Relaxed structures: Na2Li2OSe

Hydrostatic pressure was applied to Na2Li2OSe. The atoms and the lattice relaxed at each pressure.

Na2Li2OSe (R3m), at 3 GPa, relaxed in PBEsol (VASP) (doubtful):
{"group": "R3m", "cell": {"a": 4.114, "c": 18.895}, "sites": [["Li", "3a", 0, 0, 0.3604], ["Li", "3a", 0, 0, 0.8916], ["Na", "3a", 0, 0, 0.1103], ["Na", "3a", 0, 0, 0.6425], ["O", "3a", 0, 0, 0.9941], ["Se", "3a", 0, 0, 0.5011]]}

Na2Li2OSe (R3m), at 6 GPa, relaxed in PBEsol (VASP):
{"group": "R3m", "cell": {"a": 4.034, "c": 18.599}, "sites": [["Li", "3a", 0, 0, 0.1089], ["Li", "3a", 0, 0, 0.6411], ["Na", "3a", 0, 0, 0.3563], ["Na", "3a", 0, 0, 0.8898], ["O", "3a", 0, 0, 0.0058], ["Se", "3a", 0, 0, 0.4981]]}

Na2Li2OSe (R3m), at 12 GPa, relaxed in PBEsol (VASP):
{"group": "R3m", "cell": {"a": 3.935, "c": 17.937}, "sites": [["Li", "3a", 0, 0, 0.1101], ["Li", "3a", 0, 0, 0.6449], ["Na", "3a", 0, 0, 0.3524], ["Na", "3a", 0, 0, 0.8892], ["O", "3a", 0, 0, 0.0062], ["Se", "3a", 0, 0, 0.4972]]}
